Crystal record: Co6Si3Ge (Cm)

Co6Si3Ge was modelled from Co3Si2 (P-3m1) by replacing 25% of the Si by Ge in an ordered pattern.

Method
We optimised the atoms and lattice with plane-wave r2SCAN in VASP, keeping the symmetry. For comparison we relaxed it with PBEsol (VASP).

Computing times, on virtual CPUs of a shared Intel Xeon server
Method | k-points | One run
r2SCAN (VASP) | 8×8×8 | not given
r2SCAN (GPAW) | 8×8×8 | 14 min on 8 CPUs
PBEsol (VASP) | 8×8×8 | not given
RPA@r2SCAN (VASP) | n/a | not given
One run is the wall time to compute the 10-atom cell from scratch, at fixed geometry with those k-points, plus any analysis of its bands, orbitals and charges, which differs between methods. The RPA's time for a cell covers about twenty starts of its program, on the primitive cell and several k-meshes, which count as one run.

The properties listed below are for a state with no moment on Co. The density of states is a broadened average over interpolated bands, and can be 20% or more from the value at the Fermi level itself.

Structure
{"space_group": "Cm (No. 8)", "abc_angstrom": [11.45, 3.764, 6.524], "angles": [90, 124.68, 90], "sites": [["Ge", "2a", 0.4017, 0, 0.7361], ["Si", "2a", 0.9064, 0, 0.2388], ["Si", "2a", 0.5947, 0, 0.2617], ["Si", "2a", 0.0958, 0, 0.7621], ["Co", "2a", 0.0038, 0, 0.0061], ["Co", "2a", 0.5017, 0, 0.4997], ["Co", "2a", 0.1597, 0, 0.4929], ["Co", "2a", 0.6659, 0, 0.9992], ["Co", "2a", 0.8347, 0, 0.4947], ["Co", "2a", 0.3355, 0, 0.0087]]}

Stability
At 0 K, the machine-learned potential MACE-MPA-0 finds no imaginary vibration in a supercell of 80 atoms. Its r2SCAN energy of mixing from Co3Si2 and Co3Ge2 in the P-3m1 structure is +10 meV/atom. The RPA's numerical error is about 5 meV per atom in a crystal with a clear gap and 15 in one without, or at times three times that, so it doesn't resolve smaller differences. Its formation energies count from magnetic elements whose own energies can be 0.1 to 0.2 eV per atom off. In RPA@r2SCAN (VASP), at the r2SCAN geometry, this crystal's formation energy from the elements is −0.133 eV/atom.

Properties
Formation energy (eV/atom): r2SCAN gives −0.209, PBEsol gives −0.394
Volume per atom (Å³): r2SCAN gives 11.56, PBEsol gives 11.53
Density of states within 0.4 eV of E_F (states/eV per atom): r2SCAN gives 0.43, PBEsol gives 0.56

It has no band gap in r2SCAN, and the states at the Fermi level are mainly Co d.